Relaxed structures: NiCuSb2

Films of NiCuSb2 with (11-20) faces were cut to different thicknesses. Each has the bulk's composition, and bare surfaces. The in-plane lattice was held at the bulk's, and all atoms relaxed.

The (11-20) surface of NiCuSb2 (P-3m1), 4.0 Å film, relaxed in PBEsol (VASP):
8
Lattice="5.0459 0 0 0 7.0079 0 0 0 15.0231" pbc="T T F"
Sb 3.719 1.43 6.42
Sb 1.327 5.578 6.42
Cu 0 3.504 6.942
Ni 2.523 3.504 7.016
Ni 2.523 0 8.007
Cu 0 0 8.082
Sb 1.327 2.074 8.603
Sb 3.719 4.933 8.603
